Relaxed structures: HfPt3

Biaxial strain was applied to HfPt3 in the (001) plane. Positive strain is tensile. The atoms and the rest of the lattice relaxed, so that the only stress is the imposed one.

HfPt3 (Pm-3m), relaxed in SG4 (VASP):
{"group": "Pm-3m", "cell": {"a": 3.979}, "sites": [["Hf", "1a", 0, 0, 0], ["Pt", "3c", 0, 0.5, 0.5]]}

HfPt3 (Pm-3m), relaxed in r2SCAN+D3(BJ)-ATM+SOC (our DFT code):
{"group": "Pm-3m", "cell": {"a": 3.996}, "sites": [["Hf", "1a", 0, 0, 0], ["Pt", "3c", 0, 0.5, 0.5]]}

HfPt3 (Pm-3m), -0.75% biaxial strain in the (001) plane, relaxed in r2SCAN (our DFT code):
{"group": "P4/mmm", "cell": {"a": 3.977, "c": 4.036}, "sites": [["Hf", "1a", 0, 0, 0], ["Pt", "1c", 0.5, 0.5, 0], ["Pt", "2e", 0, 0.5, 0.5]]}

HfPt3 (Pm-3m), -0.75% biaxial strain in the (001) plane, relaxed in PBEsol (our DFT code):
{"group": "P4/mmm", "cell": {"a": 3.956, "c": 4.015}, "sites": [["Hf", "1a", 0, 0, 0], ["Pt", "1c", 0.5, 0.5, 0], ["Pt", "2e", 0, 0.5, 0.5]]}

HfPt3 (Pm-3m), -0.75% biaxial strain in the (001) plane, relaxed in SG4 (VASP):
{"group": "P4/mmm", "cell": {"a": 3.949, "c": 4.007}, "sites": [["Hf", "1a", 0, 0, 0], ["Pt", "1c", 0.5, 0.5, 0], ["Pt", "2e", 0, 0.5, 0.5]]}

HfPt3 (Pm-3m), -0.75% biaxial strain in the (001) plane, relaxed in r2SCAN+D3(BJ)-ATM+SOC (our DFT code):
{"group": "P4/mmm", "cell": {"a": 3.966, "c": 4.025}, "sites": [["Hf", "1a", 0, 0, 0], ["Pt", "1c", 0.5, 0.5, 0], ["Pt", "2e", 0, 0.5, 0.5]]}

HfPt3 (Pm-3m), -0.75% biaxial strain in the (001) plane, relaxed in HSE06 (our DFT code):
{"group": "P4/mmm", "cell": {"a": 3.971, "c": 4.032}, "sites": [["Hf", "1a", 0, 0, 0], ["Pt", "1c", 0.5, 0.5, 0], ["Pt", "2e", 0, 0.5, 0.5]]}

HfPt3 (Pm-3m), -0.75% biaxial strain in the (001) plane, relaxed in LDA (SIESTA):
{"group": "P4/mmm", "cell": {"a": 3.925, "c": 3.985}, "sites": [["Hf", "1a", 0, 0, 0], ["Pt", "1c", 0.5, 0.5, 0], ["Pt", "2e", 0, 0.5, 0.5]]}

HfPt3 (Pm-3m), -1.5% biaxial strain in the (001) plane, relaxed in r2SCAN (our DFT code):
{"group": "P4/mmm", "cell": {"a": 3.947, "c": 4.065}, "sites": [["Hf", "1a", 0, 0, 0], ["Pt", "1c", 0.5, 0.5, 0], ["Pt", "2e", 0, 0.5, 0.5]]}

HfPt3 (Pm-3m), -1.5% biaxial strain in the (001) plane, relaxed in PBEsol (our DFT code):
{"group": "P4/mmm", "cell": {"a": 3.926, "c": 4.044}, "sites": [["Hf", "1a", 0, 0, 0], ["Pt", "1c", 0.5, 0.5, 0], ["Pt", "2e", 0, 0.5, 0.5]]}

HfPt3 (Pm-3m), -1.5% biaxial strain in the (001) plane, relaxed in SG4 (VASP):
{"group": "P4/mmm", "cell": {"a": 3.919, "c": 4.036}, "sites": [["Hf", "1a", 0, 0, 0], ["Pt", "1c", 0.5, 0.5, 0], ["Pt", "2e", 0, 0.5, 0.5]]}

HfPt3 (Pm-3m), -1.5% biaxial strain in the (001) plane, relaxed in r2SCAN+D3(BJ)-ATM+SOC (our DFT code):
{"group": "P4/mmm", "cell": {"a": 3.936, "c": 4.055}, "sites": [["Hf", "1a", 0, 0, 0], ["Pt", "1c", 0.5, 0.5, 0], ["Pt", "2e", 0, 0.5, 0.5]]}

HfPt3 (Pm-3m), -1.5% biaxial strain in the (001) plane, relaxed in HSE06 (our DFT code):
{"group": "P4/mmm", "cell": {"a": 3.941, "c": 4.062}, "sites": [["Hf", "1a", 0, 0, 0], ["Pt", "1c", 0.5, 0.5, 0], ["Pt", "2e", 0, 0.5, 0.5]]}

HfPt3 (Pm-3m), -1.5% biaxial strain in the (001) plane, relaxed in LDA (SIESTA):
{"group": "P4/mmm", "cell": {"a": 3.895, "c": 4.015}, "sites": [["Hf", "1a", 0, 0, 0], ["Pt", "1c", 0.5, 0.5, 0], ["Pt", "2e", 0, 0.5, 0.5]]}

HfPt3 (Pm-3m), -2.25% biaxial strain in the (001) plane, relaxed in r2SCAN (our DFT code):
{"group": "P4/mmm", "cell": {"a": 3.917, "c": 4.095}, "sites": [["Hf", "1a", 0, 0, 0], ["Pt", "1c", 0.5, 0.5, 0], ["Pt", "2e", 0, 0.5, 0.5]]}

HfPt3 (Pm-3m), -2.25% biaxial strain in the (001) plane, relaxed in PBEsol (our DFT code):
{"group": "P4/mmm", "cell": {"a": 3.896, "c": 4.073}, "sites": [["Hf", "1a", 0, 0, 0], ["Pt", "1c", 0.5, 0.5, 0], ["Pt", "2e", 0, 0.5, 0.5]]}

HfPt3 (Pm-3m), -2.25% biaxial strain in the (001) plane, relaxed in SG4 (VASP):
{"group": "P4/mmm", "cell": {"a": 3.889, "c": 4.066}, "sites": [["Hf", "1a", 0, 0, 0], ["Pt", "1c", 0.5, 0.5, 0], ["Pt", "2e", 0, 0.5, 0.5]]}

HfPt3 (Pm-3m), -2.25% biaxial strain in the (001) plane, relaxed in LDA (VASP):
{"group": "P4/mmm", "cell": {"a": 3.873, "c": 4.051}, "sites": [["Hf", "1a", 0, 0, 0], ["Pt", "1c", 0.5, 0.5, 0], ["Pt", "2e", 0, 0.5, 0.5]]}

HfPt3 (Pm-3m), -2.25% biaxial strain in the (001) plane, relaxed in r2SCAN+D3(BJ)-ATM+SOC (our DFT code):
{"group": "P4/mmm", "cell": {"a": 3.906, "c": 4.084}, "sites": [["Hf", "1a", 0, 0, 0], ["Pt", "1c", 0.5, 0.5, 0], ["Pt", "2e", 0, 0.5, 0.5]]}

HfPt3 (Pm-3m), -2.25% biaxial strain in the (001) plane, relaxed in HSE06 (our DFT code):
{"group": "P4/mmm", "cell": {"a": 3.911, "c": 4.091}, "sites": [["Hf", "1a", 0, 0, 0], ["Pt", "1c", 0.5, 0.5, 0], ["Pt", "2e", 0, 0.5, 0.5]]}

HfPt3 (Pm-3m), -2.25% biaxial strain in the (001) plane, other dimensions held, relaxed in r2SCAN (our DFT code):
{"group": "P4/mmm", "cell": {"a": 3.917, "c": 4.007}, "sites": [["Hf", "1a", 0, 0, 0], ["Pt", "1c", 0.5, 0.5, 0], ["Pt", "2e", 0, 0.5, 0.5]]}

HfPt3 (Pm-3m), -2.25% biaxial strain in the (001) plane, other dimensions held, relaxed in PBEsol (our DFT code):
{"group": "P4/mmm", "cell": {"a": 3.896, "c": 3.986}, "sites": [["Hf", "1a", 0, 0, 0], ["Pt", "1c", 0.5, 0.5, 0], ["Pt", "2e", 0, 0.5, 0.5]]}

HfPt3 (Pm-3m), -2.25% biaxial strain in the (001) plane, other dimensions held, relaxed in SG4 (VASP):
{"group": "P4/mmm", "cell": {"a": 3.889, "c": 3.979}, "sites": [["Hf", "1a", 0, 0, 0], ["Pt", "1c", 0.5, 0.5, 0], ["Pt", "2e", 0, 0.5, 0.5]]}

HfPt3 (Pm-3m), -2.25% biaxial strain in the (001) plane, other dimensions held, relaxed in r2SCAN+D3(BJ)-ATM+SOC (our DFT code):
{"group": "P4/mmm", "cell": {"a": 3.906, "c": 3.996}, "sites": [["Hf", "1a", 0, 0, 0], ["Pt", "1c", 0.5, 0.5, 0], ["Pt", "2e", 0, 0.5, 0.5]]}

HfPt3 (Pm-3m), -2.25% biaxial strain in the (001) plane, other dimensions held, relaxed in HSE06 (our DFT code):
{"group": "P4/mmm", "cell": {"a": 3.911, "c": 4.001}, "sites": [["Hf", "1a", 0, 0, 0], ["Pt", "1c", 0.5, 0.5, 0], ["Pt", "2e", 0, 0.5, 0.5]]}

HfPt3 (Pm-3m), -2.25% biaxial strain in the (001) plane, other dimensions held, relaxed in LDA (SIESTA):
{"group": "P4/mmm", "cell": {"a": 3.866, "c": 3.955}, "sites": [["Hf", "1a", 0, 0, 0], ["Pt", "1c", 0.5, 0.5, 0], ["Pt", "2e", 0, 0.5, 0.5]]}
